Trigonal HfTaNb4N6 from first principles

The starting structure is that of NbN (Fm-3m), with 1/6 of the Nb replaced by Ta and 1/6 of the Nb replaced by Hf in one ordered arrangement.

Method
Structure relaxed by PBE in the program VASP. Relaxed separately: the machine-learned potential PET-OMat-S.

Computing times, on virtual CPUs of a shared server
Method | k-points | One run
PBE (VASP) | 11×11×2 | 3.7 min on 2 CPUs
PET-OMat-S | n/a | under 1 s on 1 CPU
One run is the wall time to compute the 12-atom cell from scratch, at fixed geometry with those k-points, plus any analysis of its bands, orbitals and charges, which differs between methods.

A machine-learned potential finds that this structure, once disturbed, distorts and gains at least 59 meV per atom. The density of states is a broadened average over interpolated bands, and can be 20% or more from the value at the Fermi level itself.

Structure
The crystal is trigonal (P3m1). Its primitive cell in POSCAR format:
HfTaNb4N6
1.0
3.1423 0 0
-1.5711 2.7213 0
0 0 15.3351
N Nb Hf Ta
6 4 1 1
Direct
0 0 0.0011
0.3333 0.6667 0.1654
0.6667 0.3333 0.3295
0 0 0.4998
0.3333 0.6667 0.6692
0.6667 0.3333 0.8342
0.6667 0.3333 0.0842
0 0 0.2472
0.3333 0.6667 0.4143
0.3333 0.6667 0.9192
0.6667 0.3333 0.5828
0 0 0.7532

Properties
Property | PBE | PET-OMat-S
Formation energy (eV/atom) | −1.104 | −1.067
Volume per atom (Å³) | 10.93 | 11.15
Bulk modulus (GPa) | n/a | 264
Density of states within 0.4 eV of E_F (states/eV per atom) | 0.44 | n/a

It has no band gap in PBE, and the states at the Fermi level are mainly Nb d.

Stability
At 0 K, PET-OMat-S finds it unstable, with imaginary vibration in a supercell of 48 atoms (down to 222i cm⁻¹).